Relaxed structures: CsVMo2O8

Films of CsVMo2O8 with (10-10) faces were cut to different thicknesses. Each has the bulk's composition, and bare surfaces. The in-plane lattice was held at the bulk's, and all atoms relaxed.

CsVMo2O8 (P-3m1), spin-polarized, relaxed in r2SCAN:
{"group": "P-3m1", "cell": {"a": 5.703, "c": 8.006}, "sites": [["Cs", "1a", 0, 0, 0], ["Mo", "2d", "1/3", "2/3", 0.2882], ["O", "2d", "1/3", "2/3", 0.0726], ["O", "6i", 0.162, 0.324, 0.3579], ["V", "1b", 0, 0, 0.5]]}

The (10-10) surface of CsVMo2O8 (P-3m1), 4.9 Å film, spin-polarized, relaxed in r2SCAN:
12
Lattice="5.7044 0 0 0 7.996 0 0 0 16.2739" pbc="T T F"
O 0 0.687 6.384
Mo 0 2.393 6.413
O 1.494 3.096 7.006
O 4.21 3.096 7.006
O 2.852 5.313 7.055
Cs 2.852 0 8.137
V 2.852 3.998 8.137
O 2.852 2.683 9.218
O 1.494 4.9 9.268
O 4.21 4.9 9.268
Mo 0 5.603 9.861
O 0 7.309 9.89

The (10-10) surface of CsVMo2O8 (P-3m1), 4.9 Å film, spin-polarized, relaxed in PBEsol:
12
Lattice="5.6677 0 0 0 7.9653 0 0 0 16.2739" pbc="T T F"
O 0 0.718 6.318
Mo 0 2.424 6.368
O 1.486 3.12 6.987
O 4.182 3.12 6.987
O 2.834 5.33 7.088
Cs 2.834 0 8.137
V 2.834 3.983 8.137
O 2.834 2.635 9.185
O 1.486 4.845 9.287
O 4.182 4.845 9.287
Mo 0 5.541 9.906
O 0 7.248 9.956

The (10-10) surface of CsVMo2O8 (P-3m1), 9.8 Å film, spin-polarized, relaxed in r2SCAN:
24
Lattice="5.7044 0 0 0 7.996 0 0 0 21.1846" pbc="T T F"
Mo 0 2.262 6.617
O 0 0.557 6.706
O 2.852 5.287 6.805
O 1.515 2.968 7.156
O 4.19 2.968 7.156
V 2.852 4.215 7.982
Cs 2.852 7.93 8.255
O 1.472 5.031 9.114
O 4.232 5.031 9.114
O 2.852 2.681 9.56
O 0 7.388 9.744
Mo 0 5.665 9.9
Mo 2.852 2.331 11.284
O 2.852 0.608 11.441
O 0 5.315 11.625
O 1.38 2.965 12.071
O 4.325 2.965 12.071
Cs 0 0.066 12.93
V 0 3.781 13.203
O 1.338 5.028 14.028
O 4.367 5.028 14.028
O 0 2.709 14.379
O 2.852 7.439 14.479
Mo 2.852 5.734 14.568

The (10-10) surface of CsVMo2O8 (P-3m1), 9.8 Å film, spin-polarized, relaxed in PBEsol:
24
Lattice="5.6677 0 0 0 7.9653 0 0 0 21.1846" pbc="T T F"
Mo 0 2.298 6.65
O 0 0.6 6.844
O 2.834 5.372 6.836
O 1.523 3.042 7.144
O 4.144 3.042 7.144
V 2.834 4.243 7.961
Cs 2.834 7.931 8.313
O 1.471 5.013 9.105
O 4.197 5.013 9.105
O 2.834 2.697 9.556
O 0 7.364 9.779
Mo 0 5.636 9.908
Mo 2.834 2.329 11.277
O 2.834 0.602 11.406
O 0 5.269 11.628
O 1.363 2.952 12.08
O 4.305 2.952 12.08
Cs 0 0.034 12.872
V 0 3.722 13.224
O 1.311 4.924 14.041
O 4.357 4.924 14.041
O 0 2.593 14.349
O 2.834 7.366 14.341
Mo 2.834 5.667 14.534

The (10-10) surface of CsVMo2O8 (P-3m1), 14.7 Å film, spin-polarized, relaxed in r2SCAN:
36
Lattice="5.7044 0 0 0 7.996 0 0 0 26.0954" pbc="T T F"
Mo 0 2.259 6.611
O 0 0.554 6.68
O 2.852 5.271 6.737
O 1.517 2.955 7.159
O 4.187 2.955 7.159
V 2.852 4.231 7.942
Cs 2.852 7.978 8.246
O 1.465 5.103 9.022
O 4.24 5.103 9.022
O 2.852 2.781 9.605
O 0 7.443 9.714
Mo 0 5.72 9.824
Mo 2.852 2.343 11.316
O 2.852 0.616 11.388
O 0 5.305 11.546
O 1.378 2.94 12.135
O 4.326 2.94 12.135
Cs 0 0 13.048
V 0 3.998 13.048
O 1.378 5.056 13.96
O 4.326 5.056 13.96
O 0 2.691 14.55
O 2.852 7.38 14.708
Mo 2.852 5.653 14.779
Mo 0 2.276 16.272
O 0 0.553 16.382
O 2.852 5.215 16.491
O 1.465 2.893 17.073
O 4.24 2.893 17.073
Cs 2.852 0.018 17.85
V 2.852 3.765 18.154
O 1.517 5.041 18.936
O 4.187 5.041 18.936
O 2.852 2.725 19.358
O 0 7.442 19.415
Mo 0 5.737 19.484

The (10-10) surface of CsVMo2O8 (P-3m1), 14.7 Å film, spin-polarized, relaxed in PBEsol:
36
Lattice="5.6677 0 0 0 7.9653 0 0 0 26.0954" pbc="T T F"
Mo 0 2.294 6.665
O 0 0.595 6.842
O 2.834 5.365 6.784
O 1.527 3.031 7.163
O 4.141 3.031 7.163
V 2.834 4.262 7.935
Cs 2.834 0.019 8.313
O 1.461 5.089 9.03
O 4.207 5.089 9.03
O 2.834 2.798 9.623
Mo 0 5.697 9.85
O 0 7.423 9.778
Mo 2.834 2.345 11.329
O 2.834 0.613 11.389
O 0 5.25 11.572
O 1.361 2.94 12.164
O 4.307 2.94 12.164
Cs 0 0 13.048
V 0 3.983 13.048
O 1.361 5.026 13.932
O 4.307 5.026 13.932
O 0 2.715 14.523
O 2.834 7.353 14.706
Mo 2.834 5.621 14.766
Mo 0 2.268 16.246
O 0 0.542 16.318
O 2.834 5.167 16.472
O 1.461 2.877 17.065
O 4.207 2.877 17.065
Cs 2.834 7.946 17.782
V 2.834 3.703 18.16
O 1.527 4.935 18.932
O 4.141 4.935 18.932
O 2.834 2.6 19.311
O 0 7.371 19.254
Mo 0 5.671 19.431
